Relaxed structures: Si2CGe

In Si2CGe, one C atom in 16 was replaced by B or N. All runs used one cell of 64 atoms, in which the atoms and the lattice relaxed.

Si2CGe (R3m), relaxed in PBEsol:
{"group": "R3m", "cell": {"a": 3.344, "c": 18.157}, "sites": [["C", "3a", 0, 0, 0.4999], ["Ge", "3a", 0, 0, 0.9933], ["Si", "3a", 0, 0, 0.395], ["Si", "3a", 0, 0, 0.8619]]}

B substituting for C in Si2CGe (R3m), 1 in 16, relaxed in PBEsol:
{"group": "R3m", "cell": {"a": 13.397, "c": 18.198}, "sites": [["B", "3a", 0, 0, 0.4991], ["C", "9b", 0.0831, 0.1662, 0.1669], ["C", "9b", 0.1667, 0.0833, 0.8336], ["C", "9b", 0.1667, 0.3334, 0.8333], ["C", "18c", 0.0804, 0.4133, 0.1669], ["Ge", "3a", 0, 0, 0.0064], ["Ge", "9b", 0.0009, 0.5005, 0.0062], ["Ge", "9b", 0.0837, 0.1675, 0.6743], ["Ge", "9b", 0.1691, 0.0845, 0.34], ["Ge", "18c", 0.0833, 0.4165, 0.6733], ["Si", "3a", 0, 0, 0.1379], ["Si", "3a", 0, 0, 0.6075], ["Si", "9b", 0.0007, 0.5004, 0.6044], ["Si", "9b", 0.0824, 0.1647, 0.2718], ["Si", "9b", 0.0836, 0.1671, 0.8048], ["Si", "9b", 0.1668, 0.3336, 0.4712], ["Si", "9b", 0.1669, 0.0835, 0.9383], ["Si", "9b", 0.171, 0.0855, 0.4721], ["Si", "18c", 0.0001, 0.2498, 0.6049], ["Si", "18c", 0.0843, 0.4165, 0.8047]]}
